Sc2ZrZn6 (P6/mmm)

Sc2ZrZn6 was built from Sc2HfZn6 (P6/mmm) by replacing Hf by Zr.

Our DFT code relaxed the cell in r2SCAN, with our DFT code's soft PAW datasets, plane waves to 500 eV, Gaussian smearing of 0.1 eV. That geometry also served for the hybrid HSE06 (our DFT code) and PBEsol+SOC (VASP). A copy was also relaxed with PBEsol (our DFT code).

Computing times, on virtual CPUs of a shared AMD EPYC server
Method | k-points | One run
r2SCAN (our DFT code) | 5×5×10 | 32 s on 1 CPU
r2SCAN (VASP) | 5×5×10 | not given
PBEsol (our DFT code) | 5×5×10 | 19 s on 1 CPU
PBEsol+SOC (VASP) | 5×5×10 | not given
MS-PBEl (VASP) | 5×5×10 | not given
r2SCAN (our DFT code, second run) | 5×5×10 | 22 s on 1 CPU
HSE06 (our DFT code) | 5×5×10 | 81 s on 6 CPUs
One run is the wall time to compute the 9-atom cell from scratch, at fixed geometry with those k-points, plus any analysis of its bands, orbitals and charges, which differs between methods.

HSE06 tends to make a metal's bands too wide and its moments too large, so a GGA is often nearer to measurement. The density of states is a broadened average over interpolated bands, and can be 20% or more from the value at the Fermi level itself.

The crystal is hexagonal (P6/mmm). Its primitive cell in JSON:
{"lattice_angstrom": [[7.4699, 0.0, 0.0], [-3.7349, 6.4691, 0.0], [0.0, 0.0, 3.1741]], "species": ["Sc", "Sc", "Zn", "Zn", "Zn", "Zn", "Zn", "Zn", "Zr"], "fractional": [[0.3333, 0.6667, 0.0], [0.6667, 0.3333, 0.0], [0.3335, 0.0, 0.5], [0.6665, 0.0, 0.5], [0.3335, 0.3335, 0.5], [0.6665, 0.6665, 0.5], [0.0, 0.3335, 0.5], [0.0, 0.6665, 0.5], [0.0, 0.0, 0.0]]}

At 0 K, PBEsol finds an imaginary vibration in a supercell of 144 atoms, which may only come from too few k-points.

Formation energy (eV/atom): r2SCAN gives −0.390, PBEsol gives −0.360
Volume per atom (Å³): r2SCAN gives 17.04, PBEsol gives 16.61
Bulk modulus (GPa): PBEsol gives 96
Density of states at E_F (states/eV per atom): r2SCAN gives 0.70, HSE06 gives 0.56, PBEsol gives 0.75, PBEsol+SOC gives 0.77
Shear modulus (GPa): PBEsol gives 62
Debye temperature from elasticity (K): PBEsol gives 405
Highest phonon at Γ (cm⁻¹): PBEsol gives 235

It has no band gap in r2SCAN, and the states at the Fermi level are mainly Sc d and Zr d. It has none in HSE06 either.